Relaxed structures: Ca6Sn2O

One point defect at a time was put into Ca6Sn2O: Ca vacancy; Sn-on-Ca antisite; He interstitial. The perfect cell has 27 atoms. Its lattice was held, and the atoms relaxed.

Ca6Sn2O (started in P-3m1), relaxed in rev-vdW-DF2 (CP2K):
{"group": "P-3", "cell": {"a": 6.988, "c": 5.739}, "sites": [["Ca", "6g", 0.1631, 0.8363, 0.2415], ["O", "1a", 0, 0, 0], ["Sn", "2d", "1/3", "2/3", 0.7507]]}

A neutral Ca vacancy in Ca6Sn2O (P-3m1), 27-atom cell, relaxed in r2SCAN (our DFT code):
26
Lattice="6.9365 0 5.6938 -3.4682 6.0072 5.6938 -3.4682 -6.0072 5.6938" pbc="T T T"
Ca -0.029 -1.966 4.343
Ca -1.66 0.966 4.318
Ca 1.685 1.021 4.33
O -0.033 -0.01 5.711
Ca -3.619 -3.887 7.014
Ca 5.255 -1.003 7.006
Ca -1.752 5.098 7.039
Sn -0.033 -3.976 7.114
Ca 1.648 -1.031 7.085
Ca -1.904 -0.931 7.083
Sn 3.427 1.891 7.148
Ca 0.039 1.977 7.102
Sn -3.399 2.09 7.113
Sn 3.524 -2.092 9.829
Sn 0.047 4.005 9.941
Ca 3.555 3.979 9.948
Ca 1.724 -5.034 10.019
Ca -5.196 0.939 9.955
Ca -1.706 1.026 10.01
Sn -3.421 -2.011 10.069
Ca 0.094 -1.94 10.231
Ca 1.79 0.808 10.243
O -0.149 0.097 11.339
Ca -1.654 -0.98 12.723
Ca 0.055 1.945 12.702
O 0.01 0 16.96

A neutral Ca vacancy in Ca6Sn2O (P-3m1), 27-atom cell, relaxed in PBEsol (our DFT code):
26
Lattice="6.8706 0 5.6344 -3.4353 5.9501 5.6344 -3.4353 -5.9501 5.6344" pbc="T T T"
Ca -0.028 -1.956 4.298
Ca -1.65 0.959 4.27
Ca 1.676 1.013 4.284
O -0.035 -0.01 5.653
Ca -3.585 -3.849 6.936
Ca 5.2 -0.999 6.933
Sn -0.041 -3.935 7.044
Ca 1.636 -1.027 7.014
Ca -1.894 -0.921 7.007
Ca 0.039 1.962 7.03
Sn -3.363 2.079 7.04
Ca -1.726 5.049 6.97
Sn 3.391 1.865 7.075
Sn 3.493 -2.068 9.726
Ca -5.147 0.931 9.844
Ca 3.524 3.945 9.839
Sn 0.045 3.963 9.839
Ca 1.706 -4.986 9.905
Ca -1.697 1.018 9.904
Sn -3.386 -1.991 9.962
Ca 0.094 -1.928 10.118
Ca 1.778 0.811 10.131
O -0.145 0.094 11.216
Ca -1.634 -0.973 12.601
Ca 0.051 1.924 12.578
O 0.011 0.005 16.794

A neutral Sn-on-Ca antisite in Ca6Sn2O (P-3m1), 27-atom cell, relaxed in r2SCAN (our DFT code):
27
Lattice="6.9365 0 5.6938 -3.4682 6.0072 5.6938 -3.4682 -6.0072 5.6938" pbc="T T T"
Ca -0.047 -1.936 4.298
Ca 1.699 1.001 4.297
Ca -1.607 1.052 4.279
O 0.002 0.027 5.667
Ca -3.524 -3.905 6.947
Ca -1.929 -0.912 7.02
Ca 5.21 -0.918 7.048
Sn -0.017 -3.995 7.095
Ca 1.617 -1.07 7.062
Ca 0.054 1.943 7.128
Sn 3.476 2.004 7.129
Sn -3.377 2.087 7.112
Ca -1.771 5.097 7.067
Sn 3.544 -2.129 9.689
Sn 0.028 4.07 9.927
Ca 1.743 -5 9.968
Ca -5.203 0.962 10.001
Ca -1.687 1.069 9.959
Sn -3.446 -2.015 10.063
Ca 0.036 -1.919 10.085
Ca 3.349 3.962 10.11
Ca 1.831 0.677 10.236
O -0.175 0.089 11.272
Ca -1.649 -0.959 12.699
Ca 0.145 1.93 12.659
Sn 1.727 -1.235 13.35
O -0.026 0.023 16.974

A neutral Sn-on-Ca antisite in Ca6Sn2O (P-3m1), 27-atom cell, relaxed in PBEsol (our DFT code):
27
Lattice="6.8706 0 5.6344 -3.4353 5.9501 5.6344 -3.4353 -5.9501 5.6344" pbc="T T T"
Ca -1.628 0.984 4.231
Ca -0.009 -1.936 4.252
Ca 1.68 1.011 4.25
O -0.001 0.011 5.607
Ca -3.56 -3.844 6.911
Ca -1.847 -0.958 6.948
Sn -0.012 -3.951 7.035
Ca 1.632 -1.039 6.99
Ca 5.165 -0.951 6.958
Ca 0.028 1.932 7.036
Sn -3.374 2.015 7.042
Ca -1.746 5.061 6.996
Sn 3.416 1.952 7.053
Sn 3.506 -2.081 9.623
Ca -1.706 1.012 9.847
Sn 0.032 4.001 9.81
Ca 1.713 -4.984 9.865
Ca -5.183 1.011 9.938
Sn -3.427 -1.997 9.951
Ca 0.099 -1.916 10.02
Ca 3.39 3.929 9.956
Ca 1.778 0.762 10.074
O -0.168 0.087 11.153
Ca 0.093 1.913 12.542
Ca -1.621 -0.978 12.58
Sn 1.781 -1.057 13.164
O -0.029 0.01 16.81

A neutral Sn-on-Ca antisite in Ca6Sn2O (P-3m1), 27-atom cell, relaxed in rev-vdW-DF2 (CP2K):
27
Lattice="6.9884 0 5.7393 -3.4942 6.0521 5.7393 -3.4942 -6.0521 5.7393" pbc="T T T"
Ca -0.034 -1.959 4.329
Ca -1.633 1.037 4.32
Ca 1.713 1.012 4.33
O -0.004 0.012 5.717
Ca -3.602 -3.921 7.025
Ca 1.635 -1.077 7.117
Ca -1.901 -0.942 7.078
Ca 5.245 -0.942 7.094
Ca -1.781 5.143 7.122
Sn -0.02 -4.02 7.157
Ca 0.05 1.961 7.181
Sn 3.472 1.978 7.183
Sn -3.417 2.081 7.167
Sn 3.562 -2.13 9.79
Ca 1.751 -5.055 10.042
Ca -1.721 1.049 10.033
Sn 0.031 4.078 9.997
Ca -5.261 1.001 10.109
Sn -3.459 -2.039 10.17
Ca 0.066 -1.946 10.193
Ca 3.415 3.997 10.154
Ca 1.826 0.736 10.27
O -0.168 0.089 11.358
Ca -1.652 -0.976 12.812
Ca 0.125 1.946 12.765
Sn 1.788 -1.127 13.423
O -0.024 0.014 17.117

A neutral He interstitial in Ca6Sn2O (P-3m1), 27-atom cell, relaxed in r2SCAN (our DFT code):
28
Lattice="6.9365 0 5.6938 -3.4682 6.0072 5.6938 -3.4682 -6.0072 5.6938" pbc="T T T"
He 0.026 -1.463 2.179
Ca -1.699 1.125 4.311
Ca 1.69 1.145 4.337
Ca 0.01 -1.823 4.358
O -3.472 -5.901 5.711
O -0.002 0.126 5.697
Ca -3.464 -3.904 7.043
Ca -1.707 -0.872 7.049
Ca 5.131 -0.751 7.005
Sn -3.487 1.907 7.021
Ca -1.644 5.285 7.001
Sn 0.016 -3.855 7.082
Ca 1.675 -0.854 7.062
Ca -0.055 2.091 7.069
Sn 3.461 2.141 7.083
Ca 1.781 -4.877 9.945
Sn 3.502 -1.903 9.879
Ca -5.236 1.122 9.93
Sn -0.036 4.153 9.91
Sn -3.471 -1.86 9.959
Ca -0.008 -1.831 9.974
Ca -1.72 1.088 9.993
Ca 1.704 1.087 9.98
Ca 3.47 4.171 10.022
O 0 0.106 11.352
Ca -1.659 -0.88 12.741
Ca 1.688 -0.897 12.729
Ca 0.036 2.085 12.705

A neutral He interstitial in Ca6Sn2O (P-3m1), 27-atom cell, relaxed in PBEsol (our DFT code):
28
Lattice="6.8706 0 5.6344 -3.4353 5.9501 5.6344 -3.4353 -5.9501 5.6344" pbc="T T T"
He 0.012 -1.402 2.184
Ca 0.009 -1.831 4.319
Ca -1.691 1.114 4.263
Ca 1.687 1.128 4.288
O -0.002 0.126 5.631
O -3.439 -5.848 5.655
Ca 5.069 -0.761 6.915
Ca -1.621 5.21 6.915
Ca -3.429 -3.861 6.967
Sn 0.014 -3.828 7.013
Ca -1.697 -0.865 6.978
Ca 1.662 -0.85 6.992
Sn -3.45 1.915 6.96
Ca -0.049 2.077 6.991
Sn 3.43 2.117 7.011
Ca 1.759 -4.826 9.84
Sn 3.472 -1.879 9.782
Sn -3.434 -1.848 9.845
Ca -5.18 1.114 9.828
Sn -0.039 4.111 9.805
Ca -0.005 -1.821 9.869
Ca -1.708 1.079 9.886
Ca 1.692 1.086 9.873
Ca 3.437 4.125 9.912
O 0.002 0.107 11.234
Ca -1.647 -0.875 12.609
Ca 1.68 -0.887 12.598
Ca 0.031 2.071 12.574
